RuCo4Al4Si (Amm2)

RuCo4Al4Si was derived from RuCo4Al5 (Cmmm; itself made from CoAl by substitution) by replacing 20% of the Al by Si in an ordered pattern.

How was it computed?
VASP relaxed the cell in PBEsol, with PBE PAW potentials (Al, Si, Co, Ru_pv), a 450 eV cutoff, Gaussian smearing of 0.1 eV. That geometry also served for r2SCAN (VASP). A copy was also relaxed with the machine-learned potential PET-OMat-S.

Computing times, on virtual CPUs of a shared Intel Xeon server
Method | k-points | One run
PBEsol (VASP) | 10×7×7 | not given
r2SCAN (VASP) | 10×7×7 | not given
PET-OMat-S | n/a | under 1 s on 1 CPU
PBEsol+DMFT (w2dynamics) | 12×10×10 | 16 min on 16 CPUs
One run is the wall time to compute the 10-atom cell from scratch, at fixed geometry with those k-points, plus any analysis of its bands, orbitals and charges, which differs between methods. DMFT's k-points and times are for primitive cells, which can have fewer atoms, and one run covers its bands and all the iterations of its loop.

The properties listed below are for a state with no moment on Co. The density of states is a broadened average over interpolated bands, and can be 20% or more from the value at the Fermi level itself.

What does the calculation predict?
Formation energy (eV/atom): PBEsol gives −0.652, PET-OMat-S gives −0.616
Volume per atom (Å³): PBEsol gives 11.49, PET-OMat-S gives 11.83
Bulk modulus (GPa): PET-OMat-S gives 188
Density of states within 0.4 eV of E_F (states/eV per atom): PBEsol gives 0.41, r2SCAN gives 0.36

It has no band gap in PBEsol, and the states at the Fermi level are mainly Co d. Dynamical mean-field theory (PBEsol+DMFT in w2dynamics; U = 7.3 eV and J = 0.88 eV on Co d; U = 4.7 eV and J = 0.62 eV on Ru d) describes the paramagnet at 600 K. Such results depend on U and J. The paramagnet is a Fermi liquid. It has a mass enhancement of 1.4 and no large unscreened d moment.

What is known of its stability?
At 0 K, PET-OMat-S finds no imaginary vibration in a supercell of 80 atoms. Its PBEsol energy of mixing from RuCo4Al5 and RuCo4Si5 in the Cmmm structure is −37 meV/atom.

Where are the atoms?
{"space_group": "Amm2 (No. 38)", "abc_angstrom": [2.92, 3.975, 19.802], "angles": [90, 90, 90], "sites": [["Si", "2a", 0, 0, 0.7006], ["Al", "2a", 0, 0, 0.103], ["Al", "2a", 0, 0, 0.5005], ["Al", "2a", 0, 0, 0.8963], ["Al", "2a", 0, 0, 0.2992], ["Co", "2b", 0.5, 0, 0.6094], ["Co", "2b", 0.5, 0, 0.3957], ["Co", "2b", 0.5, 0, 0.7931], ["Co", "2b", 0.5, 0, 0.2014], ["Ru", "2b", 0.5, 0, 0.0007]]}